Relaxed structures: TaNbAl6

The Nb and Ta atoms of TaNbAl6 were arranged in different patterns on the sites that they share. All patterns used one cell of 24 atoms with 6 of these sites, and the atoms and the lattice relaxed.

TaNbAl6 (P4/mmm), relaxed in r2SCAN:
{"group": "P4/mmm", "cell": {"a": 3.835, "c": 8.542}, "sites": [["Al", "1b", 0, 0, 0.5], ["Al", "1c", 0.5, 0.5, 0], ["Al", "4i", 0, 0.5, 0.2508], ["Nb", "1a", 0, 0, 0], ["Ta", "1d", 0.5, 0.5, 0.5]]}

TaNbAl6 (Cmmm), relaxed in r2SCAN:
{"group": "Cmmm", "cell": {"a": 5.423, "b": 16.269, "c": 8.541}, "sites": [["Al", "2a", 0, 0, 0], ["Al", "2c", 0, 0.5, 0.5], ["Al", "4i", 0, 0.3332, 0], ["Al", "4j", 0, 0.1666, 0.5], ["Al", "8m", 0.25, 0.25, 0.2509], ["Al", "16r", 0.2496, 0.4167, 0.25], ["Nb", "2d", 0, 0, 0.5], ["Nb", "4i", 0, 0.1668, 0], ["Ta", "2b", 0, 0.5, 0], ["Ta", "4j", 0, 0.3335, 0.5]]}

TaNbAl6 (Cmmm), relaxed in PBEsol:
{"group": "Cmmm", "cell": {"a": 5.411, "b": 16.235, "c": 8.532}, "sites": [["Al", "2b", 0, 0.5, 0], ["Al", "2d", 0, 0, 0.5], ["Al", "4i", 0, 0.1668, 0], ["Al", "4j", 0, 0.3334, 0.5], ["Al", "8m", 0.25, 0.25, 0.2507], ["Al", "16r", 0.2497, 0.0833, 0.25], ["Nb", "2c", 0, 0.5, 0.5], ["Nb", "4i", 0, 0.3331, 0], ["Ta", "2a", 0, 0, 0], ["Ta", "4j", 0, 0.1664, 0.5]]}

TaNbAl6 (Amm2), relaxed in PBEsol:
{"group": "Amm2", "cell": {"a": 8.533, "b": 5.411, "c": 16.234}, "sites": [["Al", "2a", 0, 0, 0.1666], ["Al", "2a", 0, 0, 0.4998], ["Al", "2a", 0, 0, 0.8336], ["Al", "2b", 0.5, 0, 0.3336], ["Al", "2b", 0.5, 0, 0.6665], ["Al", "2b", 0.5, 0, 0.9999], ["Al", "8f", 0.25, 0.25, 0.5834], ["Al", "8f", 0.2503, 0.2498, 0.9166], ["Al", "8f", 0.2504, 0.2499, 0.7499], ["Nb", "2a", 0, 0, 0.3335], ["Nb", "2a", 0, 0, 0.9998], ["Nb", "2b", 0.5, 0, 0.5], ["Ta", "2a", 0, 0, 0.6667], ["Ta", "2b", 0.5, 0, 0.1665], ["Ta", "2b", 0.5, 0, 0.8335]]}
